Cr2SiP4 (Pnma)

The starting structure is that of Nb2P5 (Pnma), with Nb replaced by Cr, and the P on one of its sites replaced by Si.

Method
VASP relaxed the atoms and the lattice in PBE, with PBE PAW potentials (Si, P, Cr_pv), a 520 eV cutoff, Gaussian smearing of 0.1 eV and 2×9×4 k-points along the computed cell's own vectors. The spins are collinear and spin–orbit coupling is left out, so no moment has an orbital part. An atom's moment is the part within a sphere round it, so the atoms' moments needn't add up to the cell's.

Computing times, on virtual CPUs of a shared Intel Xeon server
Method | k-points | Work | Runs | Total CPU time
PBE (VASP) | 2×9×4 | 1 cell of 28 atoms, relaxed | 5 | 5.8 h
A total includes any relaxation, mostly from another method's geometry, and further runs for band edges, spin states, other properties or references, whose cells and meshes can differ.

The PBE formation energy is against the pure elements, each relaxed by the same method, and has no fitted corrections. In a test on known compounds, such values lay typically 0.05 eV per atom from measured enthalpies, and over 0.18 in one case of ten. It doesn't show whether the crystal is stable against other compounds.

Results
Property | Method and value
Net spin moment of the 28-atom cell | PBE gives 0.00 μB
Formation energy | PBE gives −0.252 eV/atom
Volume | PBE gives 13.30 Å³ per atom

In PBE the state given has no atom with a moment of 0.1 μB or more, and no gap or one of under 0.1 eV. Its spins started with sizes of 3 μB on Cr. The crystal was first relaxed from a start with parallel spins, and two other patterns of signs were then tried at that geometry. Both ended with much the same moments as the first. An order that wasn't tried may lie lower. The relaxation kept the symmetry of the atoms and their starting spins. Any distortions of under 0.02 Å were then averaged out.

Structure
The crystal is orthorhombic (Pnma). Its 28-atom cell in POSCAR format:
Cr2SiP4
1.0
16.2171 0 0
0 3.08 0
0 0 7.4553
Si P Cr
4 16 8
Direct
0.3777 0.75 0.1926
0.6223 0.25 0.8074
0.1223 0.25 0.6926
0.8777 0.75 0.3074
0.6932 0.75 0.1402
0.3068 0.25 0.8598
0.8068 0.25 0.6402
0.1932 0.75 0.3598
0.8129 0.25 0.0007
0.1871 0.75 0.9993
0.6871 0.75 0.5007
0.3129 0.25 0.4993
0.0423 0.25 0.4514
0.9577 0.75 0.5486
0.4577 0.75 0.9514
0.5423 0.25 0.0486
0.9856 0.75 0.1156
0.0144 0.25 0.8844
0.5144 0.25 0.6156
0.4856 0.75 0.3844
0.7682 0.25 0.3159
0.2318 0.75 0.6841
0.7318 0.75 0.8159
0.2682 0.25 0.1841
0.5945 0.25 0.3385
0.4055 0.75 0.6615
0.9055 0.75 0.8385
0.0945 0.25 0.1615

Spin moments in μB, in the same order of atoms:
PBE: 0.00 0.00 0.00 0.00 0.00 0.00 0.00 0.00 0.00 0.00 0.00 0.00 0.00 0.00 0.00 0.00 0.00 0.00 0.00 0.00 0.00 0.00 0.00 0.00 0.00 0.00 0.00 0.00